Relaxed structures: Ta4Co7Ag

A uniaxial stress strained Ta4Co7Ag along [1-100]. Positive strain is tensile. Indices refer to the conventional cell of the ordered crystal (R-3m). The atoms and the rest of the lattice relaxed, so that the only stress is the imposed one.

Ta4Co7Ag (R-3m), spin-polarized, relaxed in PBEsol:
{"group": "R-3m", "cell": {"a": 4.75, "c": 23.609}, "sites": [["Ag", "3b", 0, 0, 0.5], ["Co", "3a", 0, 0, 0], ["Co", "18h", 0.0063, 0.5032, 0.7467], ["Ta", "6c", 0, 0, 0.195], ["Ta", "6c", 0, 0, 0.3161]]}

Ta4Co7Ag (R-3m), -1% uniaxial strain along [1-100], spin-polarized, relaxed in r2SCAN:
{"group": "C2/m", "cell": {"a": 8.17, "b": 4.778, "c": 8.679, "beta": 108.18}, "sites": [["Ag", "2d", 0, 0.5, 0.5], ["Co", "2a", 0, 0, 0], ["Co", "4i", 0.2461, 0, 0.2407], ["Co", "8j", 0.0018, 0.248, 0.7588], ["Ta", "4i", 0.1876, 0.5, 0.0615], ["Ta", "4i", 0.1947, 0, 0.587]]}

Ta4Co7Ag (R-3m), -1% uniaxial strain along [1-100], spin-polarized, relaxed in PBEsol:
{"group": "C2/m", "cell": {"a": 8.145, "b": 4.763, "c": 8.349, "beta": 108.87}, "sites": [["Ag", "2d", 0, 0.5, 0.5], ["Co", "2a", 0, 0, 0], ["Co", "4i", 0.244, 0, 0.2392], ["Co", "8j", 0.0014, 0.245, 0.7599], ["Ta", "4i", 0.1842, 0.5, 0.0513], ["Ta", "4i", 0.1947, 0, 0.5871]]}

Ta4Co7Ag (R-3m), -2% uniaxial strain along [1-100], spin-polarized, relaxed in r2SCAN:
{"group": "C2/m", "cell": {"a": 8.088, "b": 4.792, "c": 8.701, "beta": 107.83}, "sites": [["Ag", "2d", 0, 0.5, 0.5], ["Co", "2a", 0, 0, 0], ["Co", "4i", 0.2467, 0, 0.2403], ["Co", "8j", 0.0013, 0.2481, 0.7587], ["Ta", "4i", 0.1879, 0.5, 0.0613], ["Ta", "4i", 0.194, 0, 0.5885]]}

Ta4Co7Ag (R-3m), -2% uniaxial strain along [1-100], spin-polarized, relaxed in PBEsol:
{"group": "C2/m", "cell": {"a": 8.063, "b": 4.777, "c": 8.363, "beta": 108.54}, "sites": [["Ag", "2d", 0, 0.5, 0.5], ["Co", "2a", 0, 0, 0], ["Co", "4i", 0.2447, 0, 0.238], ["Co", "8j", 0.0007, 0.2449, 0.7597], ["Ta", "4i", 0.1848, 0.5, 0.0514], ["Ta", "4i", 0.194, 0, 0.5884]]}

Ta4Co7Ag (R-3m), -3% uniaxial strain along [1-100], spin-polarized, relaxed in r2SCAN:
{"group": "C2/m", "cell": {"a": 8.005, "b": 4.806, "c": 8.725, "beta": 107.49}, "sites": [["Ag", "2d", 0, 0.5, 0.5], ["Co", "2a", 0, 0, 0], ["Co", "4i", 0.2474, 0, 0.24], ["Co", "8j", 0.0007, 0.2481, 0.7586], ["Ta", "4i", 0.1883, 0.5, 0.0613], ["Ta", "4i", 0.1932, 0, 0.5898]]}

Ta4Co7Ag (R-3m), -3% uniaxial strain along [1-100], spin-polarized, relaxed in PBEsol:
{"group": "C2/m", "cell": {"a": 7.981, "b": 4.792, "c": 8.38, "beta": 108.23}, "sites": [["Ag", "2d", 0, 0.5, 0.5], ["Co", "2a", 0, 0, 0], ["Co", "4i", 0.2459, 0, 0.2363], ["Co", "8j", 0.0005, 0.2446, 0.2408], ["Ta", "4i", 0.1853, 0.5, 0.0515], ["Ta", "4i", 0.1933, 0, 0.5899]]}

Ta4Co7Ag (R-3m), -3% uniaxial strain along [1-100], other dimensions held, spin-polarized, relaxed in r2SCAN:
{"group": "C2/m", "cell": {"a": 8.005, "b": 4.765, "c": 8.631, "beta": 108.01}, "sites": [["Ag", "2d", 0, 0.5, 0.5], ["Co", "2a", 0, 0, 0], ["Co", "4i", 0.247, 0, 0.2403], ["Co", "8j", 0.001, 0.248, 0.7585], ["Ta", "4i", 0.1882, 0.5, 0.0617], ["Ta", "4i", 0.1932, 0, 0.5864]]}

Ta4Co7Ag (R-3m), -3% uniaxial strain along [1-100], other dimensions held, spin-polarized, relaxed in PBEsol:
{"group": "C2/m", "cell": {"a": 7.981, "b": 4.75, "c": 8.308, "beta": 108.68}, "sites": [["Ag", "2d", 0, 0.5, 0.5], ["Co", "2a", 0, 0, 0], ["Co", "4i", 0.2463, 0, 0.2368], ["Co", "8j", 0.0009, 0.2449, 0.2413], ["Ta", "4i", 0.1858, 0.5, 0.0537], ["Ta", "4i", 0.193, 0, 0.5852]]}
